Relaxed structures: H5NCl2

In H5NCl2, every N atom was replaced by P or As. Each began in the structure of H5NCl2, and the atoms and the lattice relaxed within its symmetry.

H5NCl2 (Imm2), relaxed in rev-vdW-DF2 (Quantum ESPRESSO):
{"group": "Imm2", "cell": {"a": 5.492, "b": 5.921, "c": 6.82}, "sites": [["Cl", "2a", 0, 0, 0.2362], ["Cl", "2a", 0, 0, 0.7575], ["H", "2a", 0, 0, 0.9588], ["H", "4c", 0.1562, 0.5, 0.9133], ["H", "4d", 0, 0.3561, 0.0913], ["N", "2b", 0, 0.5, 0.0021]]}

H5NCl2 (Imm2), relaxed in LDA (ABINIT):
{"group": "Imm2", "cell": {"a": 5.358, "b": 5.692, "c": 6.579}, "sites": [["Cl", "2a", 0, 0, 0.2482], ["Cl", "2a", 0, 0, 0.7627], ["H", "2a", 0, 0, 0.0377], ["H", "4c", 0.1598, 0.5, 0.0894], ["H", "4d", 0, 0.3509, 0.9054], ["N", "2b", 0, 0.5, 0.9978]]}

H5NCl2 (Imm2), relaxed in vdW-DF2 (VASP):
{"group": "Imm2", "cell": {"a": 5.553, "b": 5.949, "c": 6.955}, "sites": [["Cl", "2a", 0, 0, 0.241], ["Cl", "2a", 0, 0, 0.7535], ["H", "2a", 0, 0, 0.945], ["H", "4c", 0.1524, 0.5, 0.9187], ["H", "4d", 0, 0.3587, 0.0911], ["N", "2b", 0, 0.5, 0.0047]]}

H5NCl2 (Imm2), relaxed in r2SCAN+D3(BJ) (GPAW):
{"group": "Imm2", "cell": {"a": 5.461, "b": 5.87, "c": 6.768}, "sites": [["Cl", "2a", 0, 0, 0.2357], ["Cl", "2a", 0, 0, 0.7577], ["H", "2a", 0, 0, 0.9587], ["H", "4c", 0.1544, 0.5, 0.9143], ["H", "4d", 0, 0.3573, 0.0905], ["N", "2b", 0, 0.5, 0.0022]]}

H5NCl2 (Imm2), relaxed in HSE06+D3(BJ) (VASP):
{"group": "Imm2", "cell": {"a": 5.445, "b": 5.881, "c": 6.805}, "sites": [["Cl", "2a", 0, 0, 0.2374], ["Cl", "2a", 0, 0, 0.7586], ["H", "2a", 0, 0, 0.9552], ["H", "4c", 0.1547, 0.5, 0.915], ["H", "4d", 0, 0.3578, 0.0901], ["N", "2b", 0, 0.5, 0.0024]]}

H5NCl2 (Imm2), relaxed in PBEsol+D3 (SIESTA):
{"group": "Imm2", "cell": {"a": 5.365, "b": 5.683, "c": 6.555}, "sites": [["Cl", "2a", 0, 0, 0.24], ["Cl", "2a", 0, 0, 0.7515], ["H", "2a", 0, 0, 0.9657], ["H", "4c", 0.1619, 0.5, 0.9077], ["H", "4d", 0, 0.3488, 0.0952], ["N", "2b", 0, 0.5, 0.001]]}

H5PCl2 (Imm2), relaxed in LDA (ABINIT):
{"group": "Imm2", "cell": {"a": 5.904, "b": 6.634, "c": 6.755}, "sites": [["Cl", "2a", 0, 0, 0.2103], ["Cl", "2a", 0, 0, 0.7429], ["H", "2a", 0, 0, 0.9532], ["H", "4c", 0.1967, 0.5, 0.8904], ["H", "4d", 0, 0.3211, 0.1315], ["P", "2b", 0, 0.5, 0.0139]]}

H5PCl2 (Imm2), relaxed in vdW-DF2 (VASP):
{"group": "Imm2", "cell": {"a": 6.21, "b": 6.942, "c": 7.1}, "sites": [["Cl", "2a", 0, 0, 0.2146], ["Cl", "2a", 0, 0, 0.7477], ["H", "2a", 0, 0, 0.9394], ["H", "4c", 0.1843, 0.5, 0.8985], ["H", "4d", 0, 0.3335, 0.1257], ["P", "2b", 0, 0.5, 0.0136]]}

H5PCl2 (Imm2), relaxed in r2SCAN+D3(BJ) (GPAW):
{"group": "Imm2", "cell": {"a": 6.064, "b": 6.859, "c": 6.957}, "sites": [["Cl", "2a", 0, 0, 0.2064], ["Cl", "2a", 0, 0, 0.7504], ["H", "2a", 0, 0, 0.9525], ["H", "4c", 0.1891, 0.5, 0.8945], ["H", "4d", 0, 0.3304, 0.1266], ["P", "2b", 0, 0.5, 0.0125]]}

H5PCl2 (Imm2), relaxed in HSE06+D3(BJ) (VASP):
{"group": "Imm2", "cell": {"a": 6.029, "b": 6.821, "c": 6.969}, "sites": [["Cl", "2a", 0, 0, 0.2099], ["Cl", "2a", 0, 0, 0.7512], ["H", "2a", 0, 0, 0.9478], ["H", "4c", 0.19, 0.5, 0.8949], ["H", "4d", 0, 0.3299, 0.1264], ["P", "2b", 0, 0.5, 0.0125]]}

H5PCl2 (Imm2), relaxed in PBEsol+D3 (SIESTA):
{"group": "Imm2", "cell": {"a": 6.036, "b": 6.604, "c": 6.604}, "sites": [["Cl", "2a", 0, 0, 0.2198], ["Cl", "2a", 0, 0, 0.7391], ["H", "2a", 0, 0, 0.9559], ["H", "4c", 0.1964, 0.5, 0.8837], ["H", "4d", 0, 0.3181, 0.1351], ["P", "2b", 0, 0.5, 0.0115]]}

H5AsCl2 (Imm2), relaxed in LDA (ABINIT):
{"group": "Imm2", "cell": {"a": 6.172, "b": 6.693, "c": 6.733}, "sites": [["As", "2b", 0, 0.5, 0.9906], ["Cl", "2a", 0, 0, 0.2522], ["Cl", "2a", 0, 0, 0.779], ["H", "2a", 0, 0, 0.0445], ["H", "4c", 0.2019, 0.5, 0.1201], ["H", "4d", 0, 0.3118, 0.8647]]}

H5AsCl2 (Imm2), relaxed in vdW-DF2 (VASP):
{"group": "Imm2", "cell": {"a": 6.466, "b": 7.054, "c": 7.091}, "sites": [["As", "2b", 0, 0.5, 0.0111], ["Cl", "2a", 0, 0, 0.223], ["Cl", "2a", 0, 0, 0.7497], ["H", "2a", 0, 0, 0.9396], ["H", "4c", 0.1924, 0.5, 0.8878], ["H", "4d", 0, 0.3229, 0.1324]]}

H5AsCl2 (Imm2), relaxed in r2SCAN+D3(BJ) (GPAW):
{"group": "Imm2", "cell": {"a": 6.311, "b": 6.922, "c": 6.95}, "sites": [["As", "2b", 0, 0.5, 0.0086], ["Cl", "2a", 0, 0, 0.2169], ["Cl", "2a", 0, 0, 0.7552], ["H", "2a", 0, 0, 0.954], ["H", "4c", 0.1951, 0.5, 0.8841], ["H", "4d", 0, 0.3211, 0.1306]]}

H5AsCl2 (Imm2), relaxed in HSE06+D3(BJ) (VASP):
{"group": "Imm2", "cell": {"a": 6.26, "b": 6.889, "c": 6.97}, "sites": [["As", "2b", 0, 0.5, 0.0091], ["Cl", "2a", 0, 0, 0.2189], ["Cl", "2a", 0, 0, 0.7551], ["H", "2a", 0, 0, 0.9493], ["H", "4c", 0.1963, 0.5, 0.8851], ["H", "4d", 0, 0.3206, 0.1306]]}

H5AsCl2 (Imm2), relaxed in PBEsol+D3 (SIESTA):
{"group": "Imm2", "cell": {"a": 6.297, "b": 6.701, "c": 6.584}, "sites": [["As", "2b", 0, 0.5, 0.0067], ["Cl", "2a", 0, 0, 0.2295], ["Cl", "2a", 0, 0, 0.7434], ["H", "2a", 0, 0, 0.958], ["H", "4c", 0.2023, 0.5, 0.8741], ["H", "4d", 0, 0.3107, 0.139]]}
